Computed properties of Ta4RhFe3 (P4/mmm)

Ta4RhFe3 was built from Ta4RuFe3 (P4/mmm) by replacing Ru by Rh.

The geometry is from r2SCAN (500 eV cutoff) under symmetry constraints. Values from the hybrid HSE06 and PBEsol follow a separate relaxation.

Computing times, on virtual CPUs of a shared Intel Xeon server
Method | k-points | One run
r2SCAN | 9×9×6 | 3.2 min on 2 CPUs
PBEsol | 9×9×6 | 2.3 min on 1 CPU
r2SCAN+rVV10 | 9×9×6 | 3 min on 1 CPU
HSE06 | 7×7×5 | 2.3 min on 8 CPUs
PBEsol+DMFT (w2dynamics) | 10×10×6 | not given
One run is the wall time to compute the 8-atom cell from scratch, at fixed geometry with those k-points, plus any analysis of its bands, orbitals and charges, which differs between methods. DMFT's k-points and times are for primitive cells, which can have fewer atoms, and one run covers its bands and all the iterations of its loop.

r2SCAN tends to overstate a metal's moments. HSE06 tends to make a metal's bands too wide and its moments too large, so a GGA is often nearer to measurement. The density of states is a broadened average over interpolated bands, and can be 20% or more from the value at the Fermi level itself. Bulk Ta4RhFe3 was computed with parallel spins. At its relaxed geometry under PBEsol, the lower of two antiparallel starts ends about 15 meV per magnetic atom higher, and no other order was tried. That test may not hold for r2SCAN, which finds much larger moments.

data_Ta4RhFe3
_symmetry_space_group_name_H-M 'P4/mmm'
_symmetry_Int_Tables_number 123
_cell_length_a 4.374
_cell_length_b 4.374
_cell_length_c 6.214
_cell_angle_alpha 90
_cell_angle_beta 90
_cell_angle_gamma 90
loop_
_atom_site_label
_atom_site_fract_x
_atom_site_fract_y
_atom_site_fract_z
Fe1 0 0 0
Fe2 0 0 0.5
Fe3 0.5 0.5 0
Rh1 0.5 0.5 0.5
Ta1 0 0.5 0.243

Formation energy (eV/atom): r2SCAN gives −0.120, HSE06 gives −0.076, PBEsol gives −0.186
Spin moment per atom (μB): r2SCAN gives 0.52, HSE06 gives 0.61, PBEsol gives 0.42
Volume per atom (Å³): r2SCAN gives 14.86, HSE06 gives 15.18, PBEsol gives 14.42
Bulk modulus (GPa): r2SCAN gives 220, PBEsol gives 240
Density of states at E_F (states/eV per atom): r2SCAN gives 0.79, HSE06 gives 0.64, PBEsol gives 0.90
Shear modulus (GPa): r2SCAN gives 66, PBEsol gives 56

It has no band gap in r2SCAN, and the states at the Fermi level are mainly Ta d and Fe d. It has none in HSE06 either. Dynamical mean-field theory (PBEsol+DMFT in w2dynamics; U = 6.6 eV and J = 0.82 eV on Fe d; U = 4.5 eV and J = 0.67 eV on Rh d) describes the paramagnet at 600 K. Such results depend on U and J. The paramagnet is a metal whose quasiparticles are damped, so its mass enhancement is rough. It has a mass enhancement of 2.4 and unscreened d moments of up to 1.1 μB.

At 0 K, PBEsol finds no imaginary vibration at the zone centre.